Hexagonal AsSBr from first principles

AsSBr was modelled from AsSeBr (P63mc) by replacing Se by S.

The geometry is from rev-vdW-DF2 (Quantum ESPRESSO, 40 Ry cutoff) under symmetry constraints. Single-point runs followed with the hybrid HSE06+D3(BJ) (VASP). Values from the machine-learned potential PET-OMat-S+D3(BJ) follow a separate relaxation.

Computing times, on virtual CPUs of a shared Intel Xeon server
Method | k-points | One run
rev-vdW-DF2 (Quantum ESPRESSO) | 7×7×2 | 3.8 min on 2 CPUs
r2SCAN+D3(BJ) (VASP) | 7×7×2 | not given
rMS-RPBEl (VASP) | 7×7×2 | not given
HSE06+D3(BJ) (VASP) | 4×4×1 | not given
DD-PBE0 (VASP) | 4×4×1 | not given
PET-OMat-S+D3(BJ) | n/a | under 1 s on 1 CPU
One run is the wall time to compute the 6-atom cell from scratch, at fixed geometry with those k-points, plus any analysis of its bands, orbitals and charges, which differs between methods. One run of DD-PBE0 (VASP) leaves out the run for its permittivity.

The formation energy's elemental references include the Br2 molecule and the S8 molecule.

The crystal is hexagonal (P63mc). Its primitive cell in POSCAR format:
AsSBr
1.0
3.6943 0 0
-1.8472 3.1994 0
0 0 12.3808
As S Br
2 2 2
Direct
0.3333 0.6667 0.9946
0.6667 0.3333 0.4946
0.3333 0.6667 0.3876
0.6667 0.3333 0.8876
0 0 0.1444
0 0 0.6444

Property | Method and value
Band gap (eV) | rev-vdW-DF2 gives 1.42, HSE06+D3(BJ) gives 1.98
Formation energy (eV/atom) | rev-vdW-DF2 gives −0.424, PET-OMat-S+D3(BJ) gives −0.424
Volume per atom (Å³) | rev-vdW-DF2 gives 24.39, PET-OMat-S+D3(BJ) gives 24.27
Bulk modulus (GPa) | rev-vdW-DF2 gives 28, PET-OMat-S+D3(BJ) gives 27

In rev-vdW-DF2 the gap is indirect; the valence edge is mainly S p and Br p. PBEsol+D3(BJ) in the program GPAW disagrees on the volume per atom, giving 22.25 Å³.

At 0 K, rev-vdW-DF2 finds no imaginary vibration at the zone centre, though r2SCAN+D3(BJ) in the program VASP finds it unstable, with imaginary vibration at the zone centre (down to 38i cm⁻¹).